Relaxed structures: Hf2Ru

In Hf2Ru, every Hf atom was replaced by Ti, V or Nb. Each began in the structure of Hf2Ru, and the atoms and the lattice relaxed within its symmetry.

Hf2Ru (P-3m1), relaxed in r2SCAN (our DFT code):
{"group": "P-3m1", "cell": {"a": 4.726, "c": 5.664}, "sites": [["Hf", "1a", 0, 0, 0], ["Hf", "1b", 0, 0, 0.5], ["Hf", "2d", "1/3", "2/3", 0.1886], ["Ru", "2d", "1/3", "2/3", 0.677]]}

Hf2Ru (P-3m1), relaxed in r2SCAN+rVV10 (our DFT code):
{"group": "P-3m1", "cell": {"a": 4.706, "c": 5.645}, "sites": [["Hf", "1a", 0, 0, 0], ["Hf", "1b", 0, 0, 0.5], ["Hf", "2d", "1/3", "2/3", 0.188], ["Ru", "2d", "1/3", "2/3", 0.6766]]}

V2Ru (P-3m1), relaxed in r2SCAN-L (VASP):
{"group": "P-3m1", "cell": {"a": 4.227, "c": 5.179}, "sites": [["Ru", "2d", "1/3", "2/3", 0.6665], ["V", "1a", 0, 0, 0], ["V", "1b", 0, 0, 0.5], ["V", "2d", "1/3", "2/3", 0.1603]]}

Nb2Ru (P-3m1), relaxed in r2SCAN+rVV10 (our DFT code):
{"group": "P-3m1", "cell": {"a": 4.514, "c": 5.518}, "sites": [["Nb", "1a", 0, 0, 0], ["Nb", "1b", 0, 0, 0.5], ["Nb", "2d", "1/3", "2/3", 0.1676], ["Ru", "2d", "1/3", "2/3", 0.6627]]}

Nb2Ru (P-3m1), relaxed in r2SCAN-L (VASP):
{"group": "P-3m1", "cell": {"a": 4.54, "c": 5.55}, "sites": [["Nb", "1a", 0, 0, 0], ["Nb", "1b", 0, 0, 0.5], ["Nb", "2d", "1/3", "2/3", 0.1677], ["Ru", "2d", "1/3", "2/3", 0.6632]]}

Nb2Ru (P-3m1), held on the lattice of Hf2Ru, relaxed in r2SCAN (our DFT code):
{"group": "P-3m1", "cell": {"a": 4.728, "c": 5.658}, "sites": [["Nb", "1a", 0, 0, 0], ["Nb", "1b", 0, 0, 0.5], ["Nb", "2d", "1/3", "2/3", 0.1693], ["Ru", "2d", "1/3", "2/3", 0.6633]]}

Nb2Ru (P-3m1), held on the lattice of Hf2Ru, relaxed in PBEsol (our DFT code):
{"group": "P-3m1", "cell": {"a": 4.675, "c": 5.65}, "sites": [["Nb", "1a", 0, 0, 0], ["Nb", "1b", 0, 0, 0.5], ["Nb", "2d", "1/3", "2/3", 0.1688], ["Ru", "2d", "1/3", "2/3", 0.6642]]}

Nb2Ru (P-3m1), held on the lattice of Hf2Ru, relaxed in r2SCAN+rVV10 (our DFT code):
{"group": "P-3m1", "cell": {"a": 4.706, "c": 5.643}, "sites": [["Nb", "1a", 0, 0, 0], ["Nb", "1b", 0, 0, 0.5], ["Nb", "2d", "1/3", "2/3", 0.1691], ["Ru", "2d", "1/3", "2/3", 0.6631]]}

Nb2Ru (P-3m1), held on the lattice of Hf2Ru, relaxed in r2SCAN-L (VASP):
{"group": "P-3m1", "cell": {"a": 4.731, "c": 5.7}, "sites": [["Nb", "1a", 0, 0, 0], ["Nb", "1b", 0, 0, 0.5], ["Nb", "2d", "1/3", "2/3", 0.1691], ["Ru", "2d", "1/3", "2/3", 0.6635]]}

Nb2Ru (P-3m1), held on the lattice of Hf2Ru, relaxed in HSE06 (our DFT code):
{"group": "P-3m1", "cell": {"a": 4.754, "c": 5.63}, "sites": [["Nb", "1a", 0, 0, 0], ["Nb", "1b", 0, 0, 0.5], ["Nb", "2d", "1/3", "2/3", 0.1687], ["Ru", "2d", "1/3", "2/3", 0.6623]]}
